Crystal record: LaCuSbCl (R3m)

This crystal was modelled from LaCuPCl (R3m; itself made from LaCuO2 by substitution) by replacing P by Sb.

VASP relaxed the cell in PBE, with PBE PAW potentials (Cl, Cu, Sb, La), a 520 eV cutoff, Gaussian smearing of 0.02 eV. That geometry also served for the hybrid PBEsol0 (VASP). A copy was also relaxed with the machine-learned potential PET-MAD-S 1.6.

Computing times, on virtual CPUs of a shared server
Method | k-points | One run
PBE (VASP) | 8×8×8 | 3.3 min on 1 CPU
PBEsol0 (VASP) | 4×4×4 | 8 min on 4 CPUs
PET-MAD-S 1.6 | n/a | under 1 s on 1 CPU
One run is the wall time to compute the 4-atom cell from scratch, at fixed geometry with those k-points, plus any analysis of its bands, orbitals and charges, which differs between methods.

A machine-learned potential finds that this structure, once disturbed, distorts and gains at least 424 meV per atom. In PBE, the conduction edge lies off the points of symmetry and was only roughly located, which at times puts the electron mass 10% or more off.

The crystal is trigonal (R3m). Its primitive cell in extended XYZ format, in Å:
4
Lattice="2.396 4.15 0 -2.396 4.15 0 0 -2.7667 7.6416" pbc="T T T"
Sb 0 5.533 5.294
Cl 0 0 2.256
Cu 0 0 0.069
La 0 2.767 3.843

La has 3 Cl at 3.19 and 3 Sb at 3.12 Å.

Property | PBE | PBEsol0 | PET-MAD-S 1.6
Band gap (eV) | 1.45 | 2.89 | n/a
Formation energy (eV/atom) | −0.685 | n/a | −0.780
Volume per atom (Å³) | 37.99 | n/a | 37.18
Harmonic-mean electron mass (m_e) | 1.355 | n/a | n/a

In PBE the gap is nearly direct; the valence edge is mainly Sb p and La d. Local-orbital revPBE in the program SIESTA disagrees on the harmonic-mean electron mass, giving 1.699 m_e.

At 0 K, PET-MAD-S 1.6 finds it unstable against strain.